Relaxed structures: MnFe2Si

Biaxial strain was applied to MnFe2Si in the (11-20) plane. Positive strain is tensile. The atoms and the rest of the lattice relaxed, so that the only stress is the imposed one.

MnFe2Si (R-3m), spin-polarized, relaxed in PBE (VASP) (doubtful):
{"group": "R-3m", "cell": {"a": 3.95, "c": 9.697}, "sites": [["Fe", "6c", 0, 0, 0.2474], ["Mn", "3a", 0, 0, 0], ["Si", "3b", 0, 0, 0.5]]}

MnFe2Si (R-3m), -0.75% biaxial strain in the (11-20) plane, spin-polarized, relaxed in PBE (VASP) (doubtful):
{"group": "C2/m", "cell": {"a": 6.79, "b": 3.969, "c": 3.926, "beta": 125.2}, "sites": [["Fe", "4i", 0.248, 0, 0.7429], ["Mn", "2a", 0, 0, 0], ["Si", "2d", 0, 0.5, 0.5]]}

MnFe2Si (R-3m), +0.75% biaxial strain in the (11-20) plane, spin-polarized, relaxed in PBE (VASP) (doubtful):
{"group": "C2/m", "cell": {"a": 6.892, "b": 3.93, "c": 3.985, "beta": 125.2}, "sites": [["Fe", "4i", 0.2468, 0, 0.7416], ["Mn", "2a", 0, 0, 0], ["Si", "2d", 0, 0.5, 0.5]]}

MnFe2Si (R-3m), +1.5% biaxial strain in the (11-20) plane, spin-polarized, relaxed in PBE (VASP) (doubtful):
{"group": "C2/m", "cell": {"a": 6.944, "b": 3.912, "c": 4.015, "beta": 125.2}, "sites": [["Fe", "4i", 0.2462, 0, 0.7409], ["Mn", "2a", 0, 0, 0], ["Si", "2d", 0, 0.5, 0.5]]}

MnFe2Si (R-3m), +1.5% biaxial strain in the (11-20) plane, other dimensions held, spin-polarized, relaxed in PBE (VASP) (doubtful):
{"group": "C2/m", "cell": {"a": 6.944, "b": 3.95, "c": 4.015, "beta": 125.2}, "sites": [["Fe", "4i", 0.2465, 0, 0.7411], ["Mn", "2a", 0, 0, 0], ["Si", "2d", 0, 0.5, 0.5]]}
